Relaxed structures: W8NbMo

Biaxial strain was applied to W8NbMo in the (001) plane. Positive strain is tensile. Indices refer to the conventional cell of the ordered crystal (P-1). On the tetragonal axes of the simpler crystal in which Nb and Mo aren't told apart, (001) is of the type {101}. The atoms and the rest of the lattice relaxed, so that the only stress is the imposed one.

W8NbMo (P-1), relaxed in HSE12s+SOC:
{"group": "P-1", "cell": {"a": 5.258, "b": 5.26, "c": 6.341, "alpha": 72.39, "beta": 72.45, "gamma": 84.78}, "sites": [["Mo", "1b", 0, 0, 0.5], ["Nb", "1a", 0, 0, 0], ["W", "2i", 0.2007, 0.4006, 0.101], ["W", "2i", 0.2016, 0.4001, 0.5984], ["W", "2i", 0.4002, 0.7984, 0.2017], ["W", "2i", 0.4005, 0.7993, 0.6986]]}

W8NbMo (P-1), -1.5% biaxial strain in the (001) plane, relaxed in r2SCAN:
{"group": "P-1", "cell": {"a": 5.193, "b": 5.194, "c": 6.398, "alpha": 72.96, "beta": 72.97, "gamma": 84.79}, "sites": [["Mo", "1b", 0, 0, 0.5], ["Nb", "1a", 0, 0, 0], ["W", "2i", 0.2005, 0.599, 0.3014], ["W", "2i", 0.2019, 0.5997, 0.7984], ["W", "2i", 0.4005, 0.2015, 0.5984], ["W", "2i", 0.4006, 0.2009, 0.1007]]}

W8NbMo (P-1), -1.5% biaxial strain in the (001) plane, relaxed in PBEsol:
{"group": "P-1", "cell": {"a": 5.162, "b": 5.163, "c": 6.367, "alpha": 72.97, "beta": 72.99, "gamma": 84.79}, "sites": [["Mo", "1b", 0, 0, 0.5], ["Nb", "1a", 0, 0, 0], ["W", "2i", 0.2008, 0.4003, 0.1006], ["W", "2i", 0.2013, 0.4003, 0.5986], ["W", "2i", 0.3999, 0.7981, 0.2015], ["W", "2i", 0.4008, 0.7997, 0.6987]]}

W8NbMo (P-1), -1.5% biaxial strain in the (001) plane, relaxed in HSE06:
{"group": "P-1", "cell": {"a": 5.184, "b": 5.185, "c": 6.38, "alpha": 72.88, "beta": 72.93, "gamma": 84.8}, "sites": [["Mo", "1b", 0, 0, 0.5], ["Nb", "1a", 0, 0, 0], ["W", "2i", 0.2004, 0.5994, 0.3015], ["W", "2i", 0.2017, 0.5999, 0.7983], ["W", "2i", 0.4001, 0.2014, 0.5984], ["W", "2i", 0.4005, 0.2006, 0.1009]]}

W8NbMo (P-1), -1.5% biaxial strain in the (001) plane, relaxed in HSE12s+SOC:
{"group": "P-1", "cell": {"a": 5.179, "b": 5.181, "c": 6.384, "alpha": 72.93, "beta": 72.91, "gamma": 84.78}, "sites": [["Mo", "1b", 0, 0, 0.5], ["Nb", "1a", 0, 0, 0], ["W", "2i", 0.2008, 0.4005, 0.101], ["W", "2i", 0.2013, 0.3997, 0.5984], ["W", "2i", 0.4, 0.7985, 0.2018], ["W", "2i", 0.4001, 0.7994, 0.6986]]}

W8NbMo (P-1), -3% biaxial strain in the (001) plane, relaxed in r2SCAN:
{"group": "P-1", "cell": {"a": 5.114, "b": 5.115, "c": 6.452, "alpha": 73.41, "beta": 73.56, "gamma": 84.79}, "sites": [["Mo", "1b", 0, 0, 0.5], ["Nb", "1a", 0, 0, 0], ["W", "2i", 0.2004, 0.5994, 0.3016], ["W", "2i", 0.2018, 0.5999, 0.7983], ["W", "2i", 0.4001, 0.2013, 0.5983], ["W", "2i", 0.4004, 0.201, 0.1007]]}

W8NbMo (P-1), -3% biaxial strain in the (001) plane, relaxed in PBEsol:
{"group": "P-1", "cell": {"a": 5.084, "b": 5.085, "c": 6.425, "alpha": 73.52, "beta": 73.41, "gamma": 84.79}, "sites": [["Mo", "1b", 0, 0, 0.5], ["Nb", "1a", 0, 0, 0], ["W", "2i", 0.2008, 0.4, 0.1006], ["W", "2i", 0.2011, 0.3999, 0.5985], ["W", "2i", 0.3998, 0.7983, 0.2017], ["W", "2i", 0.4004, 0.7998, 0.6986]]}

W8NbMo (P-1), -3% biaxial strain in the (001) plane, relaxed in HSE06:
{"group": "P-1", "cell": {"a": 5.105, "b": 5.106, "c": 6.432, "alpha": 73.39, "beta": 73.5, "gamma": 84.8}, "sites": [["Mo", "1b", 0, 0, 0.5], ["Nb", "1a", 0, 0, 0], ["W", "2i", 0.2003, 0.5998, 0.3016], ["W", "2i", 0.2016, 0.6, 0.7982], ["W", "2i", 0.3997, 0.2012, 0.5984], ["W", "2i", 0.4003, 0.2008, 0.1009]]}

W8NbMo (P-1), -3% biaxial strain in the (001) plane, relaxed in HSE12s+SOC:
{"group": "P-1", "cell": {"a": 5.1, "b": 5.102, "c": 6.436, "alpha": 73.46, "beta": 73.32, "gamma": 84.78}, "sites": [["Mo", "1b", 0, 0, 0.5], ["Nb", "1a", 0, 0, 0], ["W", "2i", 0.2009, 0.4002, 0.101], ["W", "2i", 0.2011, 0.3993, 0.5983], ["W", "2i", 0.3998, 0.7994, 0.6984], ["W", "2i", 0.3998, 0.7985, 0.202]]}

W8NbMo (P-1), -4.5% biaxial strain in the (001) plane, relaxed in r2SCAN:
{"group": "P-1", "cell": {"a": 5.035, "b": 5.036, "c": 6.518, "alpha": 73.79, "beta": 74.18, "gamma": 84.79}, "sites": [["Mo", "1b", 0, 0, 0.5], ["Nb", "1a", 0, 0, 0], ["W", "2i", 0.2003, 0.5997, 0.3018], ["W", "2i", 0.2016, 0.6, 0.7981], ["W", "2i", 0.3997, 0.2011, 0.5983], ["W", "2i", 0.4002, 0.201, 0.1007]]}

W8NbMo (P-1), -4.5% biaxial strain in the (001) plane, relaxed in PBEsol:
{"group": "P-1", "cell": {"a": 5.005, "b": 5.006, "c": 6.499, "alpha": 74.12, "beta": 73.77, "gamma": 84.79}, "sites": [["Mo", "1b", 0, 0, 0.5], ["Nb", "1a", 0, 0, 0], ["W", "2i", 0.2009, 0.3997, 0.1007], ["W", "2i", 0.2009, 0.3995, 0.5985], ["W", "2i", 0.3996, 0.7984, 0.2018], ["W", "2i", 0.4, 0.7999, 0.6984]]}

W8NbMo (P-1), -4.5% biaxial strain in the (001) plane, relaxed in HSE06:
{"group": "P-1", "cell": {"a": 5.026, "b": 5.027, "c": 6.492, "alpha": 73.75, "beta": 74.15, "gamma": 84.8}, "sites": [["Mo", "1b", 0, 0, 0.5], ["Nb", "1a", 0, 0, 0], ["W", "2i", 0.2003, 0.6001, 0.3019], ["W", "2i", 0.2015, 0.6002, 0.798], ["W", "2i", 0.3993, 0.201, 0.5983], ["W", "2i", 0.4001, 0.2008, 0.1009]]}

W8NbMo (P-1), -4.5% biaxial strain in the (001) plane, relaxed in HSE12s+SOC:
{"group": "P-1", "cell": {"a": 5.021, "b": 5.023, "c": 6.503, "alpha": 74.13, "beta": 73.7, "gamma": 84.78}, "sites": [["Mo", "1b", 0, 0, 0.5], ["Nb", "1a", 0, 0, 0], ["W", "2i", 0.201, 0.3989, 0.5983], ["W", "2i", 0.2011, 0.4, 0.1009], ["W", "2i", 0.3995, 0.7994, 0.6982], ["W", "2i", 0.3995, 0.7986, 0.2022]]}

W8NbMo (P-1), -4.5% biaxial strain in the (001) plane, other dimensions held, relaxed in r2SCAN:
{"group": "P-1", "cell": {"a": 5.035, "b": 5.036, "c": 6.304, "alpha": 73.16, "beta": 73.14, "gamma": 84.79}, "sites": [["Mo", "1b", 0, 0, 0.5], ["Nb", "1a", 0, 0, 0], ["W", "2i", 0.2002, 0.5998, 0.3012], ["W", "2i", 0.2017, 0.6007, 0.7984], ["W", "2i", 0.3996, 0.2007, 0.1006], ["W", "2i", 0.3998, 0.2012, 0.5987]]}

W8NbMo (P-1), -4.5% biaxial strain in the (001) plane, other dimensions held, relaxed in PBEsol:
{"group": "P-1", "cell": {"a": 5.005, "b": 5.006, "c": 6.273, "alpha": 73.17, "beta": 73.22, "gamma": 84.79}, "sites": [["Mo", "1b", 0, 0, 0.5], ["Nb", "1a", 0, 0, 0], ["W", "2i", 0.2006, 0.3993, 0.1005], ["W", "2i", 0.201, 0.3996, 0.5989], ["W", "2i", 0.399, 0.7984, 0.2015], ["W", "2i", 0.3999, 0.8, 0.699]]}

W8NbMo (P-1), -4.5% biaxial strain in the (001) plane, other dimensions held, relaxed in HSE06:
{"group": "P-1", "cell": {"a": 5.026, "b": 5.027, "c": 6.283, "alpha": 73.13, "beta": 73.13, "gamma": 84.8}, "sites": [["Mo", "1b", 0, 0, 0.5], ["Nb", "1a", 0, 0, 0], ["W", "2i", 0.2001, 0.6002, 0.3012], ["W", "2i", 0.2015, 0.6009, 0.7983], ["W", "2i", 0.3994, 0.2011, 0.5987], ["W", "2i", 0.3996, 0.2006, 0.1008]]}

W8NbMo (P-1), -4.5% biaxial strain in the (001) plane, other dimensions held, relaxed in HSE12s+SOC:
{"group": "P-1", "cell": {"a": 5.021, "b": 5.023, "c": 6.295, "alpha": 73.07, "beta": 73.13, "gamma": 84.78}, "sites": [["Mo", "1b", 0, 0, 0.5], ["Nb", "1a", 0, 0, 0], ["W", "2i", 0.2007, 0.3995, 0.1009], ["W", "2i", 0.2011, 0.3991, 0.5987], ["W", "2i", 0.3991, 0.7986, 0.2018], ["W", "2i", 0.3994, 0.7996, 0.6988]]}
